Relaxed structures: Fe2B

In Fe2B, one Fe atom in 16 was replaced by As or Sb. All runs used one cell of 24 atoms, in which the atoms and the lattice relaxed.

Fe2B (I4/mcm), spin-polarized, relaxed in HISS:
{"group": "I4/mcm", "cell": {"a": 5.136, "c": 4.301}, "sites": [["B", "4a", 0, 0, 0.25], ["Fe", "8h", 0.1663, 0.3337, 0.5]]}

As substituting for Fe in Fe2B (I4/mcm), 1 in 16, spin-polarized, relaxed in r2SCAN:
{"group": "Imm2", "cell": {"a": 7.319, "b": 8.436, "c": 7.197}, "sites": [["As", "2b", 0, 0.5, 0.1543], ["B", "8e", 0.2332, 0.1421, 0.7548], ["B", "8e", 0.2497, 0.1243, 0.2508], ["Fe", "2a", 0, 0, 0.1665], ["Fe", "2a", 0, 0, 0.8327], ["Fe", "2b", 0, 0.5, 0.8311], ["Fe", "4c", 0.1611, 0, 0.5016], ["Fe", "4c", 0.1697, 0.5, 0.495], ["Fe", "4d", 0, 0.2541, 0.329], ["Fe", "4d", 0, 0.256, 0.6634], ["Fe", "8e", 0.1669, 0.2516, 0.0036]]}

As substituting for Fe in Fe2B (I4/mcm), 1 in 16, spin-polarized, relaxed in PBEsol:
{"group": "Imm2", "cell": {"a": 7.164, "b": 8.305, "c": 7.048}, "sites": [["As", "2b", 0, 0.5, 0.1517], ["B", "8e", 0.2313, 0.1386, 0.754], ["B", "8e", 0.2482, 0.1256, 0.2519], ["Fe", "2a", 0, 0, 0.1687], ["Fe", "2a", 0, 0, 0.8352], ["Fe", "2b", 0, 0.5, 0.8339], ["Fe", "4c", 0.1613, 0, 0.5015], ["Fe", "4c", 0.1692, 0.5, 0.4986], ["Fe", "4d", 0, 0.2566, 0.6604], ["Fe", "4d", 0, 0.2636, 0.3268], ["Fe", "8e", 0.1671, 0.2502, 0.0031]]}

As substituting for Fe in Fe2B (I4/mcm), 1 in 16, spin-polarized, relaxed in r2SCAN+rVV10:
{"group": "Imm2", "cell": {"a": 7.298, "b": 8.414, "c": 7.176}, "sites": [["As", "2b", 0, 0.5, 0.1541], ["B", "8e", 0.2334, 0.1413, 0.7548], ["B", "8e", 0.2497, 0.1242, 0.2508], ["Fe", "2a", 0, 0, 0.1664], ["Fe", "2a", 0, 0, 0.8332], ["Fe", "2b", 0, 0.5, 0.8315], ["Fe", "4c", 0.1609, 0, 0.5016], ["Fe", "4c", 0.1694, 0.5, 0.4952], ["Fe", "4d", 0, 0.2543, 0.3292], ["Fe", "4d", 0, 0.2559, 0.6632], ["Fe", "8e", 0.1667, 0.2515, 0.0035]]}

As substituting for Fe in Fe2B (I4/mcm), 1 in 16, spin-polarized, relaxed in HISS:
{"group": "Imm2", "cell": {"a": 7.442, "b": 8.509, "c": 7.398}, "sites": [["As", "2b", 0, 0.5, 0.1623], ["B", "8e", 0.2358, 0.1504, 0.7549], ["B", "8e", 0.2491, 0.123, 0.2513], ["Fe", "2a", 0, 0, 0.1658], ["Fe", "2a", 0, 0, 0.83], ["Fe", "2b", 0, 0.5, 0.8293], ["Fe", "4c", 0.1605, 0, 0.5045], ["Fe", "4c", 0.1685, 0.5, 0.4942], ["Fe", "4d", 0, 0.2532, 0.3301], ["Fe", "4d", 0, 0.2555, 0.6606], ["Fe", "8e", 0.1677, 0.2527, 0.0022]]}

Sb substituting for Fe in Fe2B (I4/mcm), 1 in 16, spin-polarized, relaxed in r2SCAN:
{"group": "Imm2", "cell": {"a": 7.334, "b": 8.567, "c": 7.238}, "sites": [["B", "8e", 0.2308, 0.15, 0.7569], ["B", "8e", 0.2498, 0.3768, 0.75], ["Fe", "2a", 0, 0, 0.1627], ["Fe", "2a", 0, 0, 0.8296], ["Fe", "2b", 0, 0.5, 0.8171], ["Fe", "4c", 0.1609, 0, 0.502], ["Fe", "4c", 0.171, 0.5, 0.4932], ["Fe", "4d", 0, 0.2445, 0.3351], ["Fe", "4d", 0, 0.2564, 0.6636], ["Fe", "8e", 0.1676, 0.2505, 0.0048], ["Sb", "2b", 0, 0.5, 0.1561]]}

Sb substituting for Fe in Fe2B (I4/mcm), 1 in 16, spin-polarized, relaxed in PBEsol:
{"group": "Imm2", "cell": {"a": 7.198, "b": 8.442, "c": 7.104}, "sites": [["B", "8e", 0.2274, 0.1462, 0.7564], ["B", "8e", 0.2487, 0.124, 0.251], ["Fe", "2a", 0, 0, 0.1651], ["Fe", "2a", 0, 0, 0.833], ["Fe", "2b", 0, 0.5, 0.8161], ["Fe", "4c", 0.1606, 0, 0.5023], ["Fe", "4c", 0.1717, 0.5, 0.4944], ["Fe", "4d", 0, 0.2498, 0.3345], ["Fe", "4d", 0, 0.2568, 0.6605], ["Fe", "8e", 0.168, 0.2498, 0.0049], ["Sb", "2b", 0, 0.5, 0.1534]]}

Sb substituting for Fe in Fe2B (I4/mcm), 1 in 16, spin-polarized, relaxed in r2SCAN+rVV10:
{"group": "Imm2", "cell": {"a": 7.313, "b": 8.544, "c": 7.218}, "sites": [["B", "8e", 0.2309, 0.1494, 0.7569], ["B", "8e", 0.2499, 0.3769, 0.7499], ["Fe", "2a", 0, 0, 0.1626], ["Fe", "2a", 0, 0, 0.8298], ["Fe", "2b", 0, 0.5, 0.8174], ["Fe", "4c", 0.1608, 0, 0.5022], ["Fe", "4c", 0.1707, 0.5, 0.4931], ["Fe", "4d", 0, 0.2448, 0.3353], ["Fe", "4d", 0, 0.2565, 0.6634], ["Fe", "8e", 0.1674, 0.2506, 0.0047], ["Sb", "2b", 0, 0.5, 0.156]]}

Sb substituting for Fe in Fe2B (I4/mcm), 1 in 16, spin-polarized, relaxed in HISS:
{"group": "Imm2", "cell": {"a": 7.481, "b": 8.625, "c": 7.476}, "sites": [["B", "8e", 0.237, 0.1634, 0.7549], ["B", "8e", 0.248, 0.1189, 0.2514], ["Fe", "2a", 0, 0, 0.1646], ["Fe", "2a", 0, 0, 0.8249], ["Fe", "2b", 0, 0.5, 0.8187], ["Fe", "4c", 0.1589, 0, 0.5067], ["Fe", "4c", 0.1729, 0.5, 0.4938], ["Fe", "4d", 0, 0.2461, 0.3373], ["Fe", "4d", 0, 0.256, 0.6621], ["Fe", "8e", 0.1682, 0.2512, 0.0013], ["Sb", "2b", 0, 0.5, 0.1616]]}
